Relaxed structures: Hf6Nb12Al11Hg

A second Hg atom was put on Al sites at different distances from the first, in Hg-doped HfNb2Al2. All runs used one cell of 30 atoms, in which the atoms and the lattice relaxed.

Hf6Nb12Al11Hg (Amm2), relaxed in r2SCAN:
{"group": "Amm2", "cell": {"a": 10.401, "b": 10.201, "c": 10.195}, "sites": [["Al", "2a", 0, 0, 0.125], ["Al", "4c", 0.3288, 0, 0.1239], ["Al", "4c", 0.3289, 0, 0.8775], ["Al", "4d", 0, 0.123, 0.5005], ["Al", "8f", 0.3418, 0.1234, 0.498], ["Hf", "4d", 0, 0.2474, 0.2496], ["Hf", "8f", 0.3334, 0.2491, 0.7494], ["Hg", "2a", 0, 0, 0.8736], ["Nb", "2b", 0.5, 0, 0.3188], ["Nb", "2b", 0.5, 0, 0.6802], ["Nb", "4c", 0.1675, 0, 0.3293], ["Nb", "4c", 0.1734, 0, 0.666], ["Nb", "4e", 0.5, 0.1678, 0.0002], ["Nb", "8f", 0.1699, 0.1805, 0.0047]]}

Hf6Nb12Al11Hg (Amm2), relaxed in PBEsol:
{"group": "Amm2", "cell": {"a": 10.332, "b": 10.139, "c": 10.133}, "sites": [["Al", "2a", 0, 0, 0.1253], ["Al", "4c", 0.3286, 0, 0.8773], ["Al", "4c", 0.3287, 0, 0.1241], ["Al", "4d", 0, 0.1231, 0.5006], ["Al", "8f", 0.3418, 0.1236, 0.4979], ["Hf", "4d", 0, 0.2477, 0.2498], ["Hf", "8f", 0.3333, 0.249, 0.7492], ["Hg", "2a", 0, 0, 0.8737], ["Nb", "2b", 0.5, 0, 0.3184], ["Nb", "2b", 0.5, 0, 0.6805], ["Nb", "4c", 0.1675, 0, 0.3292], ["Nb", "4c", 0.1734, 0, 0.6663], ["Nb", "4e", 0.5, 0.1677, 0.0001], ["Nb", "8f", 0.1697, 0.1806, 0.0048]]}

Hf3Nb6Al5Hg (Cmmm), close pair, relaxed in r2SCAN:
{"group": "Cmmm", "cell": {"a": 10.228, "b": 10.23, "c": 10.45}, "sites": [["Al", "4g", 0.1227, 0.5, 0], ["Al", "8n", 0, 0.1229, 0.324], ["Al", "8o", 0.1242, 0.5, 0.3501], ["Hf", "4e", 0.25, 0.25, 0], ["Hf", "8m", 0.25, 0.25, 0.3338], ["Hg", "4i", 0, 0.1319, 0], ["Nb", "4h", 0.1615, 0, 0.5], ["Nb", "4j", 0, 0.3127, 0.5], ["Nb", "8n", 0, 0.339, 0.1757], ["Nb", "8o", 0.1862, 0, 0.1718]]}

Hf3Nb6Al5Hg (Cmmm), close pair, relaxed in PBEsol:
{"group": "Cmmm", "cell": {"a": 10.164, "b": 10.171, "c": 10.372}, "sites": [["Al", "4g", 0.1227, 0.5, 0], ["Al", "8n", 0, 0.1231, 0.3235], ["Al", "8o", 0.1244, 0.5, 0.35], ["Hf", "4e", 0.25, 0.25, 0], ["Hf", "8m", 0.25, 0.25, 0.3335], ["Hg", "4i", 0, 0.1318, 0], ["Nb", "4h", 0.1611, 0, 0.5], ["Nb", "4j", 0, 0.3121, 0.5], ["Nb", "8n", 0, 0.3385, 0.1756], ["Nb", "8o", 0.1862, 0, 0.1714]]}

Hf3Nb6Al5Hg (Amm2), middle pair, relaxed in r2SCAN:
{"group": "Amm2", "cell": {"a": 10.431, "b": 10.228, "c": 10.244}, "sites": [["Al", "2a", 0, 0, 0.1238], ["Al", "2a", 0, 0, 0.8777], ["Al", "4c", 0.3421, 0, 0.126], ["Al", "4d", 0, 0.1241, 0.4969], ["Al", "8f", 0.3176, 0.1231, 0.4978], ["Hf", "4d", 0, 0.2481, 0.749], ["Hf", "8f", 0.3299, 0.2483, 0.2487], ["Hg", "4c", 0.3507, 0, 0.8736], ["Nb", "2b", 0.5, 0, 0.3399], ["Nb", "2b", 0.5, 0, 0.6436], ["Nb", "4c", 0.1616, 0, 0.6761], ["Nb", "4c", 0.1654, 0, 0.3195], ["Nb", "4e", 0.5, 0.1974, 0.0163], ["Nb", "8f", 0.1648, 0.1696, 0.0035]]}

Hf3Nb6Al5Hg (Amm2), middle pair, relaxed in PBEsol:
{"group": "Amm2", "cell": {"a": 10.352, "b": 10.168, "c": 10.183}, "sites": [["Al", "2a", 0, 0, 0.1239], ["Al", "2a", 0, 0, 0.8776], ["Al", "4c", 0.3421, 0, 0.1263], ["Al", "4d", 0, 0.1243, 0.4967], ["Al", "8f", 0.3183, 0.1232, 0.4978], ["Hf", "4d", 0, 0.2482, 0.7487], ["Hf", "8f", 0.3307, 0.2487, 0.2486], ["Hg", "4c", 0.3498, 0, 0.874], ["Nb", "2b", 0.5, 0, 0.3391], ["Nb", "2b", 0.5, 0, 0.6457], ["Nb", "4c", 0.1618, 0, 0.6762], ["Nb", "4c", 0.1654, 0, 0.3194], ["Nb", "4e", 0.5, 0.1967, 0.0157], ["Nb", "8f", 0.1649, 0.1698, 0.0035]]}

Hf3Nb6Al5Hg (Pmc21), far pair, relaxed in r2SCAN:
{"group": "Pmc2_1", "cell": {"a": 10.475, "b": 7.23, "c": 7.219}, "sites": [["Al", "2a", 0, 0.127, 0.8753], ["Al", "4c", 0.3374, 0.1235, 0.8783], ["Al", "4c", 0.3378, 0.37, 0.1244], ["Hf", "2a", 0, 0.2434, 0.5015], ["Hf", "4c", 0.3334, 0.2518, 0.5012], ["Hg", "2a", 0, 0.3783, 0.1256], ["Nb", "2b", 0.5, 0.0748, 0.1746], ["Nb", "2b", 0.5, 0.4233, 0.8259], ["Nb", "4c", 0.1703, 0.0684, 0.172], ["Nb", "4c", 0.1778, 0.4171, 0.8226]]}

Hf3Nb6Al5Hg (Pmc21), far pair, relaxed in PBEsol:
{"group": "Pmc2_1", "cell": {"a": 10.404, "b": 7.184, "c": 7.175}, "sites": [["Al", "2a", 0, 0.1268, 0.8748], ["Al", "4c", 0.3371, 0.1231, 0.8782], ["Al", "4c", 0.3375, 0.3699, 0.1248], ["Hf", "2a", 0, 0.244, 0.5008], ["Hf", "4c", 0.3331, 0.252, 0.5018], ["Hg", "2a", 0, 0.3781, 0.1252], ["Nb", "2b", 0.5, 0.0745, 0.1748], ["Nb", "2b", 0.5, 0.4233, 0.8258], ["Nb", "4c", 0.1699, 0.0683, 0.172], ["Nb", "4c", 0.1776, 0.4174, 0.8225]]}
